Cubic SmLa from first principles

This crystal was derived from SmLa (P4/mmm; itself made from La by substitution) by relaxing it anew from the CsCl type structure.

How was it computed?
We optimised the atoms and lattice with plane-wave PBEsol in VASP, keeping the symmetry. For comparison we relaxed it with the machine-learned potential SevenNet-0.

Computing times, on virtual CPUs of a shared server
Method | k-points | One run
PBEsol (VASP) | 10×10×10 | 2.4 min on 4 CPUs
SevenNet-0 | n/a | under 1 s on 1 CPU
One run is the wall time to compute the 2-atom cell from scratch, at fixed geometry with those k-points, plus any analysis of its bands, orbitals and charges, which differs between methods.

A machine-learned potential finds that this structure, once disturbed, distorts and gains at least 94 meV per atom. The density of states is a broadened average over interpolated bands, and can be 20% or more from the value at the Fermi level itself. PBEsol: Without U the 4f levels lie too near the Fermi level. The Fermi velocity is from interpolated bands, which at times puts it 10 to 20% too low. Bulk SmLa (CsCl type) was computed with parallel spins. At its relaxed geometry under PBEsol, one antiparallel start ends about 110 meV per magnetic atom higher, and no other order was tried.

Where are the atoms?
The crystal is cubic (Pm-3m). Its primitive cell in extended XYZ format, in Å:
2
Lattice="4.073 0 0 0 4.073 0 0 0 4.073" pbc="T T T"
La 0 0 0
Sm 2.037 2.037 2.037

What is known of its stability?
At 0 K, SevenNet-0 finds almost no stiffness against one strain. In PBEsol another structure, of space group R-3m, lies 77 meV/atom lower.

What does the calculation predict?
Property | Method and value
Formation energy (eV/atom) | PBEsol gives 0.092, SevenNet-0 gives 0.049
Spin moment per atom (μB) | PBEsol gives 3.45
Volume per atom (Å³) | PBEsol gives 33.79, SevenNet-0 gives 35.62
Density of states at E_F (states/eV per atom) | PBEsol gives 5.27
Mean Fermi velocity (10⁵ m/s) | PBEsol gives 1.0

It has no band gap in PBEsol, and the states at the Fermi level are mainly Sm f. Local-orbital LDA in the program PySCF has no result, as it failed a test of convergence.